Relaxed structures: YVO2Se2

Hydrostatic pressure was applied to YVO2Se2. The atoms and the lattice relaxed at each pressure.

YVO2Se2 (P-4m2), unstable to distortion according to a learned potential, relaxed in PBE+rVV10L+U (VASP) (doubtful: it relaxed to a cell whose proportions differ from the given one's by over 8%):
{"group": "P-4m2", "cell": {"a": 3.735, "c": 8.452}, "sites": [["O", "2g", 0, 0.5, 0.8715], ["Se", "2g", 0, 0.5, 0.3306], ["V", "1c", 0.5, 0.5, 0.5], ["Y", "1a", 0, 0, 0]]}

YVO2Se2 (P-4m2), at 1.5 GPa, relaxed in PBE (Quantum ESPRESSO):
{"group": "P-4m2", "cell": {"a": 3.63, "c": 8.879}, "sites": [["O", "2g", 0, 0.5, 0.8725], ["Se", "2g", 0, 0.5, 0.3355], ["V", "1c", 0.5, 0.5, 0.5], ["Y", "1a", 0, 0, 0]]}

YVO2Se2 (P-4m2), at 3 GPa, relaxed in PBE (Quantum ESPRESSO):
{"group": "P-4m2", "cell": {"a": 3.602, "c": 8.721}, "sites": [["O", "2g", 0, 0.5, 0.8689], ["Se", "2g", 0, 0.5, 0.3317], ["V", "1c", 0.5, 0.5, 0.5], ["Y", "1a", 0, 0, 0]]}

YVO2Se2 (P-4m2), at 6 GPa, relaxed in PBE (Quantum ESPRESSO):
{"group": "P-4m2", "cell": {"a": 3.557, "c": 8.515}, "sites": [["O", "2g", 0, 0.5, 0.8634], ["Se", "2g", 0, 0.5, 0.3267], ["V", "1c", 0.5, 0.5, 0.5], ["Y", "1a", 0, 0, 0]]}
